Relaxed structures: MgSnBi2

In MgSnBi2, every Sn atom was replaced by Si, Ge or Pb. Each began in the structure of MgSnBi2, and the atoms and the lattice relaxed within its symmetry.

MgSnBi2 (P4/mmm), unstable to distortion according to a learned potential, relaxed in r2SCAN (VASP):
{"group": "P4/mmm", "cell": {"a": 4.071, "c": 6.813}, "sites": [["Bi", "2h", 0.5, 0.5, 0.233], ["Mg", "1a", 0, 0, 0], ["Sn", "1b", 0, 0, 0.5]]}

MgSnBi2 (P4/mmm), unstable to distortion according to a learned potential, relaxed in PBEsol (Quantum ESPRESSO):
{"group": "P4/mmm", "cell": {"a": 3.984, "c": 6.889}, "sites": [["Bi", "2h", 0.5, 0.5, 0.2369], ["Mg", "1a", 0, 0, 0], ["Sn", "1b", 0, 0, 0.5]]}

MgSnBi2 (P4/mmm), unstable to distortion according to a learned potential, relaxed in LDA (VASP):
{"group": "P4/mmm", "cell": {"a": 3.946, "c": 6.844}, "sites": [["Bi", "2h", 0.5, 0.5, 0.2365], ["Mg", "1a", 0, 0, 0], ["Sn", "1b", 0, 0, 0.5]]}

MgSnBi2 (P4/mmm), unstable to distortion according to a learned potential, relaxed in MS-B86bl (VASP):
{"group": "P4/mmm", "cell": {"a": 4.011, "c": 6.904}, "sites": [["Bi", "2h", 0.5, 0.5, 0.2376], ["Mg", "1a", 0, 0, 0], ["Sn", "1b", 0, 0, 0.5]]}

MgSnBi2 (P4/mmm), unstable to distortion according to a learned potential, relaxed in optB88-vdW (SIESTA):
{"group": "P4/mmm", "cell": {"a": 4.098, "c": 7.039}, "sites": [["Bi", "2h", 0.5, 0.5, 0.2325], ["Mg", "1a", 0, 0, 0], ["Sn", "1b", 0, 0, 0.5]]}

MgSiBi2 (P4/mmm), unstable to distortion according to a learned potential, relaxed in PBEsol (Quantum ESPRESSO):
{"group": "P4/mmm", "cell": {"a": 3.821, "c": 6.722}, "sites": [["Bi", "2h", 0.5, 0.5, 0.2579], ["Mg", "1a", 0, 0, 0], ["Si", "1b", 0, 0, 0.5]]}

MgSiBi2 (P4/mmm), unstable to distortion according to a learned potential, relaxed in MS-B86bl (VASP):
{"group": "P4/mmm", "cell": {"a": 3.845, "c": 6.743}, "sites": [["Bi", "2h", 0.5, 0.5, 0.2584], ["Mg", "1a", 0, 0, 0], ["Si", "1b", 0, 0, 0.5]]}

MgSiBi2 (P4/mmm), unstable to distortion according to a learned potential, relaxed in optB88-vdW (SIESTA):
{"group": "P4/mmm", "cell": {"a": 3.953, "c": 6.803}, "sites": [["Bi", "2h", 0.5, 0.5, 0.2528], ["Mg", "1a", 0, 0, 0], ["Si", "1b", 0, 0, 0.5]]}

MgGeBi2 (P4/mmm), unstable to distortion according to a learned potential, relaxed in PBEsol (Quantum ESPRESSO):
{"group": "P4/mmm", "cell": {"a": 3.876, "c": 6.725}, "sites": [["Bi", "2h", 0.5, 0.5, 0.2533], ["Ge", "1b", 0, 0, 0.5], ["Mg", "1a", 0, 0, 0]]}

MgGeBi2 (P4/mmm), unstable to distortion according to a learned potential, relaxed in MS-B86bl (VASP):
{"group": "P4/mmm", "cell": {"a": 3.893, "c": 6.766}, "sites": [["Bi", "2h", 0.5, 0.5, 0.2544], ["Ge", "1b", 0, 0, 0.5], ["Mg", "1a", 0, 0, 0]]}

MgGeBi2 (P4/mmm), unstable to distortion according to a learned potential, relaxed in optB88-vdW (SIESTA):
{"group": "P4/mmm", "cell": {"a": 4.004, "c": 6.829}, "sites": [["Bi", "2h", 0.5, 0.5, 0.2475], ["Ge", "1b", 0, 0, 0.5], ["Mg", "1a", 0, 0, 0]]}

MgPbBi2 (P4/mmm), unstable to distortion according to a learned potential, relaxed in r2SCAN (VASP):
{"group": "P4/mmm", "cell": {"a": 4.111, "c": 6.928}, "sites": [["Bi", "2h", 0.5, 0.5, 0.2251], ["Mg", "1a", 0, 0, 0], ["Pb", "1b", 0, 0, 0.5]]}

MgPbBi2 (P4/mmm), unstable to distortion according to a learned potential, relaxed in LDA (VASP):
{"group": "P4/mmm", "cell": {"a": 3.989, "c": 6.912}, "sites": [["Bi", "2h", 0.5, 0.5, 0.2292], ["Mg", "1a", 0, 0, 0], ["Pb", "1b", 0, 0, 0.5]]}

MgPbBi2 (P4/mmm), unstable to distortion according to a learned potential, relaxed in MS-B86bl (VASP):
{"group": "P4/mmm", "cell": {"a": 4.058, "c": 6.999}, "sites": [["Bi", "2h", 0.5, 0.5, 0.2293], ["Mg", "1a", 0, 0, 0], ["Pb", "1b", 0, 0, 0.5]]}

MgPbBi2 (P4/mmm), unstable to distortion according to a learned potential, relaxed in optB88-vdW (SIESTA):
{"group": "P4/mmm", "cell": {"a": 4.127, "c": 7.15}, "sites": [["Bi", "2h", 0.5, 0.5, 0.2261], ["Mg", "1a", 0, 0, 0], ["Pb", "1b", 0, 0, 0.5]]}

MgGeBi2 (P4/mmm), held on the lattice of MgSnBi2, relaxed in r2SCAN (VASP):
{"group": "P4/mmm", "cell": {"a": 4.071, "c": 6.813}, "sites": [["Bi", "2h", 0.5, 0.5, 0.2503], ["Ge", "1b", 0, 0, 0.5], ["Mg", "1a", 0, 0, 0]]}

MgGeBi2 (P4/mmm), held on the lattice of MgSnBi2, relaxed in PBEsol (Quantum ESPRESSO):
{"group": "P4/mmm", "cell": {"a": 3.984, "c": 6.891}, "sites": [["Bi", "2h", 0.5, 0.5, 0.2557], ["Ge", "1b", 0, 0, 0.5], ["Mg", "1a", 0, 0, 0]]}

MgGeBi2 (P4/mmm), held on the lattice of MgSnBi2, relaxed in MS-B86bl (VASP):
{"group": "P4/mmm", "cell": {"a": 4.011, "c": 6.904}, "sites": [["Bi", "2h", 0.5, 0.5, 0.2562], ["Ge", "1b", 0, 0, 0.5], ["Mg", "1a", 0, 0, 0]]}

MgGeBi2 (P4/mmm), held on the lattice of MgSnBi2, relaxed in optB88-vdW (SIESTA):
{"group": "P4/mmm", "cell": {"a": 4.099, "c": 7.037}, "sites": [["Bi", "2h", 0.5, 0.5, 0.2491], ["Ge", "1b", 0, 0, 0.5], ["Mg", "1a", 0, 0, 0]]}
